Relaxed structures: Ti3Mo3Al2C4

In Ti3Mo3Al2C4, one Mo atom in 12 (site 3 of 3) was replaced by Fe, Nb or W. All runs used one cell of 48 atoms, in which the atoms and the lattice relaxed.

Ti3Mo3Al2C4 (P3m1), relaxed in PBE:
{"group": "P3m1", "cell": {"a": 3.024, "c": 18.658}, "sites": [["Al", "1a", 0, 0, 0.2504], ["Al", "1a", 0, 0, 0.7509], ["C", "1b", "1/3", "2/3", 0.0687], ["C", "1b", "1/3", "2/3", 0.4323], ["C", "1c", "2/3", "1/3", 0.5696], ["C", "1c", "2/3", "1/3", 0.9309], ["Mo", "1b", "1/3", "2/3", 0.6341], ["Mo", "1b", "1/3", "2/3", 0.8683], ["Mo", "1c", "2/3", "1/3", 0.3679], ["Ti", "1a", 0, 0, 0.5006], ["Ti", "1a", 0, 0, 0.9981], ["Ti", "1c", "2/3", "1/3", 0.1283]]}

Fe substituting for Mo (site 3 of 3) in Ti3Mo3Al2C4 (P3m1), 1 in 12, spin-polarized, relaxed in PBE:
{"group": "P3m1", "cell": {"a": 6.046, "c": 18.565}, "sites": [["Al", "1b", "1/3", "2/3", 0.2505], ["Al", "1b", "1/3", "2/3", 0.7489], ["Al", "3d", 0.3191, 0.1595, 0.2516], ["Al", "3d", 0.3333, 0.1667, 0.7489], ["C", "1a", 0, 0, 0.5666], ["C", "1a", 0, 0, 0.9317], ["C", "1c", "2/3", "1/3", 0.0706], ["C", "1c", "2/3", "1/3", 0.4282], ["C", "3d", 0.0001, 0.5001, 0.9316], ["C", "3d", 0.0003, 0.5002, 0.5663], ["C", "3d", 0.1642, 0.3284, 0.4275], ["C", "3d", 0.167, 0.3341, 0.07], ["Fe", "1a", 0, 0, 0.3736], ["Mo", "1a", 0, 0, 0.1322], ["Mo", "1c", "2/3", "1/3", 0.6307], ["Mo", "3d", 0.0015, 0.5008, 0.1332], ["Mo", "3d", 0.006, 0.503, 0.3658], ["Mo", "3d", 0.1665, 0.3331, 0.631], ["Ti", "1b", "1/3", "2/3", 0.0023], ["Ti", "1b", "1/3", "2/3", 0.4991], ["Ti", "1c", "2/3", "1/3", 0.8717], ["Ti", "3d", 0.1666, 0.3331, 0.8718], ["Ti", "3d", 0.334, 0.167, 0.4977], ["Ti", "3d", 0.3341, 0.167, 0.0027]]}

Nb substituting for Mo (site 3 of 3) in Ti3Mo3Al2C4 (P3m1), 1 in 12, relaxed in PBE:
{"group": "P3m1", "cell": {"a": 6.057, "c": 18.682}, "sites": [["Al", "1b", "1/3", "2/3", 0.2488], ["Al", "1b", "1/3", "2/3", 0.7498], ["Al", "3d", 0.3334, 0.1667, 0.7498], ["Al", "3d", 0.3414, 0.1707, 0.2474], ["C", "1a", 0, 0, 0.5684], ["C", "1a", 0, 0, 0.9312], ["C", "1c", "2/3", "1/3", 0.0683], ["C", "1c", "2/3", "1/3", 0.4307], ["C", "3d", 0.0001, 0.5, 0.9311], ["C", "3d", 0.1663, 0.3326, 0.0688], ["C", "3d", 0.1678, 0.3355, 0.4316], ["C", "3d", 0.5, 0.0001, 0.5684], ["Mo", "1a", 0, 0, 0.1322], ["Mo", "1c", "2/3", "1/3", 0.6323], ["Mo", "3d", 0.1668, 0.3336, 0.6325], ["Mo", "3d", 0.5001, 0.0002, 0.3661], ["Mo", "3d", 0.5003, 0.0005, 0.1306], ["Nb", "1a", 0, 0, 0.365], ["Ti", "1b", "1/3", "2/3", 0.0016], ["Ti", "1b", "1/3", "2/3", 0.5001], ["Ti", "1c", "2/3", "1/3", 0.8718], ["Ti", "3d", 0.1667, 0.3333, 0.8717], ["Ti", "3d", 0.3329, 0.1665, 0.0016], ["Ti", "3d", 0.3333, 0.1666, 0.5003]]}

W substituting for Mo (site 3 of 3) in Ti3Mo3Al2C4 (P3m1), 1 in 12, relaxed in PBE:
{"group": "P3m1", "cell": {"a": 6.046, "c": 18.668}, "sites": [["Al", "1b", "1/3", "2/3", 0.2487], ["Al", "1b", "1/3", "2/3", 0.7497], ["Al", "3d", 0.3333, 0.1667, 0.7496], ["Al", "3d", 0.3335, 0.1667, 0.2489], ["C", "1a", 0, 0, 0.5679], ["C", "1a", 0, 0, 0.9313], ["C", "1c", "2/3", "1/3", 0.069], ["C", "1c", "2/3", "1/3", 0.4305], ["C", "3d", 0.0002, 0.5001, 0.5678], ["C", "3d", 0.1659, 0.3318, 0.4305], ["C", "3d", 0.1667, 0.3334, 0.0691], ["C", "3d", 0.5, 0, 0.9314], ["Mo", "1a", 0, 0, 0.1315], ["Mo", "1c", "2/3", "1/3", 0.6322], ["Mo", "3d", 0.1668, 0.3336, 0.6322], ["Mo", "3d", 0.5001, 0.0001, 0.1316], ["Mo", "3d", 0.5005, 0.001, 0.3655], ["Ti", "1b", "1/3", "2/3", 0.0019], ["Ti", "1b", "1/3", "2/3", 0.4987], ["Ti", "1c", "2/3", "1/3", 0.8717], ["Ti", "3d", 0.1667, 0.3333, 0.8718], ["Ti", "3d", 0.3333, 0.1667, 0.0019], ["Ti", "3d", 0.3336, 0.1668, 0.4999], ["W", "1a", 0, 0, 0.3665]]}

W substituting for Mo (site 3 of 3) in Ti3Mo3Al2C4 (P3m1), 1 in 12, relaxed in r2SCAN:
{"group": "P3m1", "cell": {"a": 6.023, "c": 18.639}, "sites": [["Al", "1b", "1/3", "2/3", 0.2487], ["Al", "1b", "1/3", "2/3", 0.7496], ["Al", "3d", 0.3332, 0.1666, 0.2489], ["Al", "3d", 0.3333, 0.1667, 0.7495], ["C", "1a", 0, 0, 0.5678], ["C", "1a", 0, 0, 0.9313], ["C", "1c", "2/3", "1/3", 0.069], ["C", "1c", "2/3", "1/3", 0.4306], ["C", "3d", 0.0002, 0.5001, 0.5677], ["C", "3d", 0.1658, 0.3315, 0.4306], ["C", "3d", 0.1667, 0.3334, 0.069], ["C", "3d", 0.5, 0, 0.9313], ["Mo", "1a", 0, 0, 0.1318], ["Mo", "1c", "2/3", "1/3", 0.6326], ["Mo", "3d", 0.1668, 0.3337, 0.6326], ["Mo", "3d", 0.5001, 0.0001, 0.1319], ["Mo", "3d", 0.5005, 0.001, 0.3651], ["Ti", "1b", "1/3", "2/3", 0.0019], ["Ti", "1b", "1/3", "2/3", 0.4985], ["Ti", "1c", "2/3", "1/3", 0.8716], ["Ti", "3d", 0.1667, 0.3333, 0.8716], ["Ti", "3d", 0.3333, 0.1667, 0.0019], ["Ti", "3d", 0.3336, 0.1668, 0.4999], ["W", "1a", 0, 0, 0.3664]]}
